Relaxed structures: Ti3Nb13

In Ti3Nb13, one Ti atom in 6 (next to 12 Nb and 2 Ti) was replaced by Sc, Mo or Hf. All runs used one cell of 32 atoms, in which the atoms and the lattice relaxed.

Ti3Nb13 (Amm2), relaxed in r2SCAN:
{"group": "Amm2", "cell": {"a": 6.593, "b": 9.289, "c": 9.329}, "sites": [["Nb", "2a", 0, 0, 0.5048], ["Nb", "2b", 0.5, 0, 0.0029], ["Nb", "2b", 0.5, 0, 0.5067], ["Nb", "4c", 0.2504, 0, 0.7548], ["Nb", "4d", 0, 0.2471, 0.7564], ["Nb", "4e", 0.5, 0.2482, 0.7547], ["Nb", "8f", 0.2498, 0.2488, 0.5049], ["Ti", "2a", 0, 0, 0.0009], ["Ti", "4c", 0.2595, 0, 0.2565]]}

Sc substituting for Ti (next to 12 Nb and 2 Ti) in Ti3Nb13 (Amm2), 1 in 6, relaxed in r2SCAN:
{"group": "Imm2", "cell": {"a": 9.36, "b": 13.225, "c": 9.317}, "sites": [["Nb", "2a", 0, 0, 0.4999], ["Nb", "2b", 0, 0.5, 0.5078], ["Nb", "4c", 0.2465, 0, 0.7544], ["Nb", "4c", 0.2487, 0.5, 0.7573], ["Nb", "4d", 0, 0.1257, 0.7526], ["Nb", "4d", 0, 0.2509, 0.508], ["Nb", "4d", 0, 0.2546, 0.0021], ["Nb", "4d", 0, 0.3745, 0.7543], ["Nb", "8e", 0.2439, 0.3729, 0.5034], ["Nb", "8e", 0.2477, 0.2478, 0.7542], ["Nb", "8e", 0.2482, 0.124, 0.5034], ["Sc", "2a", 0, 0, 0.0137], ["Ti", "2b", 0, 0.5, 0.9979], ["Ti", "4d", 0, 0.1413, 0.261], ["Ti", "4d", 0, 0.3736, 0.2582]]}

Sc substituting for Ti (next to 12 Nb and 2 Ti) in Ti3Nb13 (Amm2), 1 in 6, relaxed in PBEsol:
{"group": "Imm2", "cell": {"a": 9.247, "b": 13.089, "c": 9.245}, "sites": [["Nb", "2a", 0, 0, 0.4981], ["Nb", "2b", 0, 0.5, 0.494], ["Nb", "4c", 0.2478, 0, 0.2458], ["Nb", "4c", 0.2486, 0.5, 0.2434], ["Nb", "4d", 0, 0.1256, 0.2472], ["Nb", "4d", 0, 0.2509, 0.4926], ["Nb", "4d", 0, 0.2532, 0.9972], ["Nb", "4d", 0, 0.3751, 0.2455], ["Nb", "8e", 0.2444, 0.373, 0.4968], ["Nb", "8e", 0.2483, 0.2487, 0.2458], ["Nb", "8e", 0.249, 0.1242, 0.496], ["Sc", "2a", 0, 0, 0.987], ["Ti", "2b", 0, 0.5, 0.0009], ["Ti", "4d", 0, 0.1382, 0.738], ["Ti", "4d", 0, 0.3737, 0.7435]]}

Mo substituting for Ti (next to 12 Nb and 2 Ti) in Ti3Nb13 (Amm2), 1 in 6, relaxed in r2SCAN:
{"group": "Imm2", "cell": {"a": 9.328, "b": 13.176, "c": 9.258}, "sites": [["Mo", "2a", 0, 0, 0.0003], ["Nb", "2a", 0, 0, 0.5076], ["Nb", "2b", 0, 0.5, 0.5061], ["Nb", "4c", 0.242, 0.5, 0.7589], ["Nb", "4c", 0.2435, 0.5, 0.2508], ["Nb", "4d", 0, 0.1218, 0.7608], ["Nb", "4d", 0, 0.2465, 0.5065], ["Nb", "4d", 0, 0.2531, 0.0029], ["Nb", "4d", 0, 0.3736, 0.7528], ["Nb", "8e", 0.248, 0.1236, 0.0033], ["Nb", "8e", 0.249, 0.2528, 0.755], ["Nb", "8e", 0.2497, 0.1255, 0.5078], ["Ti", "2b", 0, 0.5, 0.0074], ["Ti", "4d", 0, 0.1177, 0.2462], ["Ti", "4d", 0, 0.3685, 0.2578]]}

Mo substituting for Ti (next to 12 Nb and 2 Ti) in Ti3Nb13 (Amm2), 1 in 6, relaxed in PBEsol:
{"group": "Imm2", "cell": {"a": 9.217, "b": 13.037, "c": 9.194}, "sites": [["Mo", "2a", 0, 0, 0.0027], ["Nb", "2a", 0, 0, 0.5059], ["Nb", "2b", 0, 0.5, 0.5058], ["Nb", "4c", 0.2438, 0.5, 0.7588], ["Nb", "4c", 0.2457, 0.5, 0.2515], ["Nb", "4d", 0, 0.1223, 0.7602], ["Nb", "4d", 0, 0.2475, 0.5057], ["Nb", "4d", 0, 0.253, 0.0038], ["Nb", "4d", 0, 0.3736, 0.7528], ["Nb", "8e", 0.2475, 0.1235, 0.0042], ["Nb", "8e", 0.2493, 0.2516, 0.755], ["Nb", "8e", 0.2494, 0.1255, 0.5066], ["Ti", "2b", 0, 0.5, 0.0049], ["Ti", "4d", 0, 0.1197, 0.2479], ["Ti", "4d", 0, 0.371, 0.2576]]}

Hf substituting for Ti (next to 12 Nb and 2 Ti) in Ti3Nb13 (Amm2), 1 in 6, relaxed in r2SCAN:
{"group": "Imm2", "cell": {"a": 9.333, "b": 13.25, "c": 9.32}, "sites": [["Hf", "2a", 0, 0, 0.9851], ["Nb", "2a", 0, 0, 0.503], ["Nb", "2b", 0, 0.5, 0.489], ["Nb", "4c", 0.2429, 0, 0.2445], ["Nb", "4c", 0.2469, 0, 0.7452], ["Nb", "4d", 0, 0.1261, 0.2467], ["Nb", "4d", 0, 0.2524, 0.4921], ["Nb", "4d", 0, 0.2567, 0.998], ["Nb", "4d", 0, 0.3748, 0.2451], ["Nb", "8e", 0.2465, 0.3727, 0.4939], ["Nb", "8e", 0.2473, 0.2457, 0.2454], ["Nb", "8e", 0.2475, 0.1236, 0.4976], ["Ti", "2b", 0, 0.5, 0.0041], ["Ti", "4d", 0, 0.1438, 0.7415], ["Ti", "4d", 0, 0.3778, 0.7429]]}

Hf substituting for Ti (next to 12 Nb and 2 Ti) in Ti3Nb13 (Amm2), 1 in 6, relaxed in PBEsol:
{"group": "Imm2", "cell": {"a": 9.218, "b": 13.091, "c": 9.263}, "sites": [["Hf", "2a", 0, 0, 0.9866], ["Nb", "2a", 0, 0, 0.498], ["Nb", "2b", 0, 0.5, 0.4939], ["Nb", "4c", 0.2467, 0, 0.2452], ["Nb", "4c", 0.2496, 0.5, 0.2443], ["Nb", "4d", 0, 0.1255, 0.2467], ["Nb", "4d", 0, 0.2521, 0.4931], ["Nb", "4d", 0, 0.2533, 0.9969], ["Nb", "4d", 0, 0.3752, 0.2446], ["Nb", "8e", 0.2458, 0.373, 0.4954], ["Nb", "8e", 0.2479, 0.2479, 0.2456], ["Nb", "8e", 0.249, 0.1241, 0.4963], ["Ti", "2b", 0, 0.5, 0.002], ["Ti", "4d", 0, 0.1378, 0.739], ["Ti", "4d", 0, 0.3756, 0.7455]]}
